Relaxed structures: LaLuAl2O6

Biaxial strain was applied to LaLuAl2O6 in the (100) plane. Positive strain is tensile. The atoms and the rest of the lattice relaxed, so that the only stress is the imposed one.

LaLuAl2O6 (I-42m), -2.4% biaxial strain in the (100) plane, relaxed in PBEsol:
{"group": "I222", "cell": {"a": 5.116, "b": 5.332, "c": 7.336}, "sites": [["Al", "4j", 0, 0.5, 0.2503], ["La", "2c", 0, 0, 0.5], ["Lu", "2a", 0, 0, 0], ["O", "2b", 0, 0.5, 0.5], ["O", "2d", 0, 0.5, 0], ["O", "8k", 0.1968, 0.1978, 0.2342]]}

LaLuAl2O6 (I-42m), -1.2% biaxial strain in the (100) plane, relaxed in PBEsol:
{"group": "I222", "cell": {"a": 5.179, "b": 5.286, "c": 7.426}, "sites": [["Al", "4j", 0, 0.5, 0.2502], ["La", "2c", 0, 0, 0.5], ["Lu", "2a", 0, 0, 0], ["O", "2b", 0, 0.5, 0.5], ["O", "2d", 0, 0.5, 0], ["O", "8k", 0.1961, 0.1965, 0.234]]}

LaLuAl2O6 (I-42m), +1.2% biaxial strain in the (100) plane, relaxed in PBEsol:
{"group": "I222", "cell": {"a": 5.2, "b": 5.305, "c": 7.607}, "sites": [["Al", "4j", 0, 0.5, 0.2502], ["La", "2c", 0, 0, 0.5], ["Lu", "2a", 0, 0, 0], ["O", "2b", 0, 0.5, 0.5], ["O", "2d", 0, 0.5, 0], ["O", "8k", 0.1942, 0.1945, 0.7665]]}

LaLuAl2O6 (I-42m), +2.4% biaxial strain in the (100) plane, relaxed in PBEsol:
{"group": "I222", "cell": {"a": 5.16, "b": 5.368, "c": 7.697}, "sites": [["Al", "4j", 0, 0.5, 0.2505], ["La", "2c", 0, 0, 0.5], ["Lu", "2a", 0, 0, 0], ["O", "2b", 0, 0.5, 0.5], ["O", "2d", 0, 0.5, 0], ["O", "8k", 0.1931, 0.1937, 0.7669]]}

LaLuAl2O6 (I-42m), +2.4% biaxial strain in the (100) plane, other dimensions held, relaxed in PBEsol:
{"group": "I222", "cell": {"a": 5.242, "b": 5.368, "c": 7.697}, "sites": [["Al", "4j", 0, 0.5, 0.2503], ["La", "2c", 0, 0, 0.5], ["Lu", "2a", 0, 0, 0], ["O", "2b", 0, 0.5, 0.5], ["O", "2d", 0, 0.5, 0], ["O", "8k", 0.1931, 0.1932, 0.7667]]}
